Relaxed structures: BaSnN3

Hydrostatic pressure was applied to BaSnN3. The atoms and the lattice relaxed at each pressure.

BaSnN3 (Pm-3m), relaxed in LDA (GPAW):
{"group": "Pm-3m", "cell": {"a": 4.19}, "sites": [["Ba", "1b", 0.5, 0.5, 0.5], ["N", "3d", 0, 0, 0.5], ["Sn", "1a", 0, 0, 0]]}

BaSnN3 (Pm-3m), relaxed in r2SCAN (VASP):
{"group": "Pm-3m", "cell": {"a": 4.26}, "sites": [["Ba", "1b", 0.5, 0.5, 0.5], ["N", "3d", 0, 0, 0.5], ["Sn", "1a", 0, 0, 0]]}

BaSnN3 (Pm-3m), at 1.5 GPa, relaxed in PBE (VASP):
{"group": "Pm-3m", "cell": {"a": 4.275}, "sites": [["Ba", "1b", 0.5, 0.5, 0.5], ["N", "3d", 0, 0, 0.5], ["Sn", "1a", 0, 0, 0]]}

BaSnN3 (Pm-3m), at 1.5 GPa, relaxed in LDA (GPAW):
{"group": "Pm-3m", "cell": {"a": 4.175}, "sites": [["Ba", "1b", 0.5, 0.5, 0.5], ["N", "3d", 0, 0, 0.5], ["Sn", "1a", 0, 0, 0]]}

BaSnN3 (Pm-3m), at 1.5 GPa, relaxed in r2SCAN (VASP):
{"group": "Pm-3m", "cell": {"a": 4.243}, "sites": [["Ba", "1b", 0.5, 0.5, 0.5], ["N", "3d", 0, 0, 0.5], ["Sn", "1a", 0, 0, 0]]}

BaSnN3 (Pm-3m), at 3 GPa, relaxed in PBE (VASP):
{"group": "Pm-3m", "cell": {"a": 4.257}, "sites": [["Ba", "1b", 0.5, 0.5, 0.5], ["N", "3d", 0, 0, 0.5], ["Sn", "1a", 0, 0, 0]]}

BaSnN3 (Pm-3m), at 3 GPa, relaxed in LDA (GPAW):
{"group": "Pm-3m", "cell": {"a": 4.16}, "sites": [["Ba", "1b", 0.5, 0.5, 0.5], ["N", "3d", 0, 0, 0.5], ["Sn", "1a", 0, 0, 0]]}

BaSnN3 (Pm-3m), at 3 GPa, relaxed in r2SCAN (VASP):
{"group": "Pm-3m", "cell": {"a": 4.227}, "sites": [["Ba", "1b", 0.5, 0.5, 0.5], ["N", "3d", 0, 0, 0.5], ["Sn", "1a", 0, 0, 0]]}

BaSnN3 (Pm-3m), at 6 GPa, relaxed in PBE (VASP):
{"group": "Pm-3m", "cell": {"a": 4.223}, "sites": [["Ba", "1b", 0.5, 0.5, 0.5], ["N", "3d", 0, 0, 0.5], ["Sn", "1a", 0, 0, 0]]}

BaSnN3 (Pm-3m), at 6 GPa, relaxed in LDA (GPAW):
{"group": "Pm-3m", "cell": {"a": 4.132}, "sites": [["Ba", "1b", 0.5, 0.5, 0.5], ["N", "3d", 0, 0, 0.5], ["Sn", "1a", 0, 0, 0]]}

BaSnN3 (Pm-3m), at 6 GPa, relaxed in r2SCAN (VASP):
{"group": "Pm-3m", "cell": {"a": 4.197}, "sites": [["Ba", "1b", 0.5, 0.5, 0.5], ["N", "3d", 0, 0, 0.5], ["Sn", "1a", 0, 0, 0]]}
